Computed properties of Pb4Cd2Se5Te (P-3m1)

The starting structure is that of PbSe (Fm-3m), with 1/6 of the Se replaced by Te and 1/3 of the Pb replaced by Cd in one ordered arrangement.

We optimised the atoms and lattice with plane-wave HSE06 in our DFT code, keeping the symmetry. For comparison we relaxed it with r2SCAN (our DFT code), r2SCAN+SOC (our DFT code) and the machine-learned potential PET-MAD-S 1.6.

Computing times, on virtual CPUs of a shared AMD EPYC server
Method | k-points | One run
HSE06 (our DFT code) | 5×5×1 | 51 s on 2 CPUs
r2SCAN (our DFT code) | 7×7×1 | 53 s on 1 CPU
r2SCAN+SOC (our DFT code) | 7×7×1 | 58 s on 6 CPUs
DSH (our DFT code) | 4×4×1 | 50 s on 2 CPUs
PET-MAD-S 1.6 | n/a | under 1 s on 1 CPU
One run is the wall time to compute the 12-atom cell from scratch, at fixed geometry with those k-points, plus any analysis of its bands, orbitals and charges, which differs between methods. One run of DSH (our DFT code) leaves out the run for its permittivity. Semilocal runs correct the energies, forces and stresses of HSE06 (our DFT code) for a coarse k-mesh, and a single run's time leaves them out.

data_Pb4Cd2Se5Te
_symmetry_space_group_name_H-M 'P-3m1'
_symmetry_Int_Tables_number 164
_cell_length_a 4.295
_cell_length_b 4.295
_cell_length_c 21.014
_cell_angle_alpha 90
_cell_angle_beta 90
_cell_angle_gamma 120
loop_
_atom_site_label
_atom_site_fract_x
_atom_site_fract_y
_atom_site_fract_z
Se1 0.6667 0.3333 0.3453
Se2 0.3333 0.6667 0.1723
Se3 0 0 0
Cd1 0.3333 0.6667 0.4169
Te1 0 0 0.5
Pb1 0 0 0.2585
Pb2 0.6667 0.3333 0.0862

Cd has 3 Se at 2.90 and 3 Te at 3.03 Å; Pb has 6 Se at 3.07 to 3.08 Å.

Property | HSE06 | r2SCAN | r2SCAN+SOC | PET-MAD-S 1.6
Band gap (eV) | 0.77 | 0.57 | 0.22 | n/a
Formation energy (eV/atom) | −0.572 | −0.629 | −0.554 | −0.631
Volume per atom (Å³) | 27.97 | 28.06 | 27.98 | 28.19
Bulk modulus (GPa) | n/a | n/a | n/a | 50
Harmonic-mean electron mass (m_e) | n/a | 0.173 | n/a | n/a
Harmonic-mean hole mass (m_e) | n/a | 0.24 | n/a | n/a

In HSE06 the gap is indirect. LMBJ in the program VASP has no result, as it failed a test of convergence.

At 0 K, HSE06 finds no imaginary vibration at the zone centre.